Relaxed structures: In4SbBi3

The Sb and Bi atoms of In4SbBi3 were arranged in different patterns on the sites that they share. All patterns used one cell of 16 atoms with 8 of these sites, and the atoms and the lattice relaxed.

In4SbBi3 (Pmma), Pmma order with 25% unlike pairs, relaxed in PBE (VASP):
{"group": "Pmma", "cell": {"a": 7.066, "b": 7.065, "c": 9.829}, "sites": [["Bi", "2e", 0.25, 0, 0.4474], ["Bi", "2e", 0.25, 0, 0.9486], ["Bi", "2f", 0.25, 0.5, 0.5535], ["In", "8l", 0.0006, 0.2524, 0.2459], ["Sb", "2f", 0.25, 0.5, 0.0611]]}

In4SbBi3 (Pmma), Pmma order with 25% unlike pairs, relaxed in PBE+D3(BJ) (CP2K):
{"group": "Pmma", "cell": {"a": 6.994, "b": 7.058, "c": 9.51}, "sites": [["Bi", "2e", 0.25, 0, 0.5512], ["Bi", "2f", 0.25, 0.5, 0.4494], ["Bi", "2f", 0.25, 0.5, 0.9513], ["In", "8l", 0.0012, 0.2465, 0.2457], ["Sb", "2e", 0.25, 0, 0.0554]]}

In4SbBi3 (P4mm), relaxed in PBE (VASP):
{"group": "P4mm", "cell": {"a": 4.995, "c": 9.824}, "sites": [["Bi", "1a", 0, 0, 0.0486], ["Bi", "1a", 0, 0, 0.552], ["Bi", "1b", 0.5, 0.5, 0.4456], ["In", "2c", 0, 0.5, 0.244], ["In", "2c", 0, 0.5, 0.7526], ["Sb", "1b", 0.5, 0.5, 0.9374]]}

In4SbBi3 (P4mm), relaxed in PBE+D3(BJ) (CP2K):
{"group": "P4mm", "cell": {"a": 4.964, "c": 9.533}, "sites": [["Bi", "1a", 0, 0, 0.0454], ["Bi", "1a", 0, 0, 0.5497], ["Bi", "1b", 0.5, 0.5, 0.4479], ["In", "2c", 0, 0.5, 0.2437], ["In", "2c", 0, 0.5, 0.7526], ["Sb", "1b", 0.5, 0.5, 0.941]]}

In4SbBi3 (I4mm), relaxed in PBE (VASP):
{"group": "I4mm", "cell": {"a": 6.984, "c": 10.173}, "sites": [["Bi", "2a", 0, 0, 0.5605], ["Bi", "4b", 0, 0.5, 0.4457], ["In", "8c", 0.2499, 0.2499, 0.2539], ["Sb", "2a", 0, 0, 0.0732]]}

In4SbBi3 (I4mm), relaxed in PBE+D3(BJ) (CP2K):
{"group": "I4mm", "cell": {"a": 7.031, "c": 9.507}, "sites": [["Bi", "2a", 0, 0, 0.5546], ["Bi", "4b", 0, 0.5, 0.4537], ["In", "8c", 0.2492, 0.2492, 0.2539], ["Sb", "2a", 0, 0, 0.0631]]}

In4SbBi3 (Pmma), Pmma order with 50% unlike pairs, relaxed in PBE (VASP):
{"group": "Pmma", "cell": {"a": 6.983, "b": 6.983, "c": 10.177}, "sites": [["Bi", "2e", 0.25, 0, 0.6926], ["Bi", "2f", 0.25, 0.5, 0.3085], ["Bi", "2f", 0.25, 0.5, 0.8077], ["In", "4g", 0, 0.2475, 0], ["In", "4h", 0, 0.2474, 0.5], ["Sb", "2e", 0.25, 0, 0.1806]]}

In4SbBi3 (Pmma), Pmma order with 50% unlike pairs, relaxed in r2SCAN (VASP) (doubtful: it relaxed to a cell whose proportions differ from the given one's by over 8%):
{"group": "Pmma", "cell": {"a": 6.792, "b": 6.793, "c": 10.9}, "sites": [["Bi", "2e", 0.25, 0, 0.6783], ["Bi", "2f", 0.25, 0.5, 0.3231], ["Bi", "2f", 0.25, 0.5, 0.8226], ["In", "4g", 0, 0.2491, 0], ["In", "4h", 0, 0.2478, 0.5], ["Sb", "2e", 0.25, 0, 0.1654]]}

In4SbBi3 (Pmma), Pmma order with 50% unlike pairs, relaxed in PBE+D3(BJ) (CP2K):
{"group": "Pmma", "cell": {"a": 7.048, "b": 7.002, "c": 9.518}, "sites": [["Bi", "2e", 0.25, 0, 0.7014], ["Bi", "2f", 0.25, 0.5, 0.2998], ["Bi", "2f", 0.25, 0.5, 0.8007], ["In", "4g", 0, 0.2465, 0], ["In", "4h", 0, 0.2473, 0.5], ["Sb", "2e", 0.25, 0, 0.191]]}
